Orthorhombic Cu2CdVS2Se2 from first principles

This crystal was derived from Cu2CdSnS2Se2 (Fmm2) by replacing Sn by V.

Method
We optimised the atoms and lattice with plane-wave r2SCAN in our DFT code, keeping the symmetry. For comparison we relaxed it with PBEsol (our DFT code) and the machine-learned potential SevenNet-0.

Computing times, on virtual CPUs of a shared AMD EPYC server
Method | k-points | One run
r2SCAN (our DFT code) | 7×7×7 | 2.3 min on 2 CPUs
PBEsol (our DFT code) | 7×7×7 | 2.2 min on 1 CPU
MS-PBEl (VASP) | 7×7×7 | not given
r2SCAN (our DFT code, second run) | 7×7×7 | 1.7 min on 2 CPUs
HISS (our DFT code) | 7×7×7 | 98 s on 16 CPUs
HSE06 (our DFT code) | 7×7×7 | 90 s on 16 CPUs
SevenNet-0 | n/a | under 1 s on 1 CPU
PBEsol+DMFT (w2dynamics) | 6×6×6 | not given
One run is the wall time to compute the 8-atom cell from scratch, at fixed geometry with those k-points, plus any analysis of its bands, orbitals and charges, which differs between methods. DMFT's k-points and times are for primitive cells, which can have fewer atoms, and one run covers its bands and all the iterations of its loop.

r2SCAN tends to overstate a metal's moments. The formation energy's elemental references include the S8 molecule. Bulk Cu2CdVS2Se2 was computed with parallel spins. At its relaxed geometry under PBEsol, the lower of two antiparallel starts ends about 25 meV per magnetic atom higher, and no other order was tried. That test may not hold for r2SCAN, which finds much larger moments.

Structure
The crystal is orthorhombic (Fmm2). Its primitive cell in JSON:
{"lattice_angstrom": [[0.0, 3.9669, 5.3622], [3.9808, 0.0, 5.3622], [3.9808, 3.9669, 0.0]], "species": ["S", "S", "Cu", "Cu", "Se", "Se", "Cd", "V"], "fractional": [[0.6244, 0.1654, 0.8346], [0.1654, 0.6244, 0.3756], [0.4979, 0.4979, 0.0021], [0.9979, 0.9979, 0.5021], [0.3551, 0.9012, 0.6449], [0.9012, 0.3551, 0.0988], [0.7653, 0.7653, 0.2347], [0.2714, 0.2714, 0.7286]]}

Properties
Method | Formation energy (eV/atom) | Spin moment per atom (μB) | Volume per atom (Å³) | Bulk modulus (GPa)
r2SCAN | −0.620 | 0.12 | 21.17 | n/a
PBEsol | −0.447 | 0.12 | 20.48 | n/a
SevenNet-0 | −0.475 | n/a | 21.62 | 59

It has no band gap in r2SCAN. Dynamical mean-field theory (PBEsol+DMFT in w2dynamics; U = 4.9 eV and J = 0.64 eV on V d; a static U of 3 eV on S p and 3 eV on Se p) describes the paramagnet at 600 K. Such results depend on U and J, and some true Mott insulators stay metals. The paramagnet is a metal whose quasiparticles are damped, so its mass enhancement is rough. It has a mass enhancement of 2.4 and unscreened d moments of up to 1.3 μB.

Stability
At 0 K, r2SCAN finds no imaginary vibration at the zone centre.